Relaxed structures: HfZrO4

One point defect at a time was put into HfZrO4: Zr vacancy; Hf vacancy; O interstitial. The perfect cell has 24 atoms. Its lattice was held, and the atoms relaxed.

A neutral Zr vacancy in HfZrO4 (Cmmm), 24-atom cell, spin-polarized, relaxed in PBEsol (VASP):
{"group": "Immm", "cell": {"a": 6.827, "b": 6.842, "c": 12.881}, "sites": [["Hf", "4j", 0, 0.5, 0.133], ["Hf", "4j", 0, 0.5, 0.3793], ["O", "4g", 0, 0.331, 0], ["O", "4h", 0, 0.305, 0.5], ["O", "8l", 0, 0.3055, 0.2538], ["O", "8m", 0.1986, 0, 0.3764], ["O", "8m", 0.2067, 0, 0.1361], ["Zr", "2c", 0, 0, 0.5], ["Zr", "4i", 0, 0, 0.2429]]}

A neutral Hf vacancy in HfZrO4 (Cmmm), 24-atom cell, relaxed in PBEsol (VASP):
{"group": "P-1", "cell": {"a": 6.827, "b": 6.842, "c": 8.052, "alpha": 115.14, "beta": 115.08, "gamma": 90.0}, "sites": [["Hf", "1g", 0, 0.5, 0.5], ["Hf", "2i", 0.2216, 0.767, 0.9881], ["O", "2i", 0.0611, 0.2818, 0.007], ["O", "2i", 0.1156, 0.8235, 0.738], ["O", "2i", 0.1439, 0.4506, 0.7572], ["O", "2i", 0.1607, 0.9551, 0.4576], ["O", "2i", 0.3065, 0.4986, 0.4979], ["O", "2i", 0.4039, 0.1127, 0.1604], ["O", "2i", 0.4486, 0.6932, 0.1987], ["O", "2i", 0.4513, 0.2069, 0.0431], ["Zr", "2i", 0.1655, 0.1242, 0.726], ["Zr", "2i", 0.3726, 0.4571, 0.2617]]}

A neutral O interstitial in HfZrO4 (Cmmm), 24-atom cell, relaxed in PBEsol (VASP):
25
Lattice="0 6.8273 0 6.8418 0 0 -3.4209 -3.4136 -6.4404" pbc="T T T"
O 3.421 -2.063 -4.83
O -0.742 -1.359 -4.829
O 0.742 -1.359 -4.832
Hf 3.421 0.025 -4.83
O 0 1.325 -4.83
O 3.421 2.089 -4.83
Hf 0 3.35 -4.83
Zr 0 0.006 -3.202
O 2.122 0.096 -3.192
O 4.72 0.097 -3.192
O -1.325 3.351 -3.216
O 1.325 3.352 -3.216
Zr 3.421 3.391 -3.219
O 0 5.49 -1.662
Hf 3.421 -0.005 -1.612
O 0 1.322 -1.605
O 3.421 2.076 -1.558
Hf 0 3.409 -1.608
O 3.421 4.736 -1.616
Zr 3.421 3.42 -0.018
O 1.299 3.51 -0.028
O 5.543 3.511 -0.028
Zr 0 6.805 -0.001
O 2.096 6.766 -0.004
O 4.746 6.765 -0.004
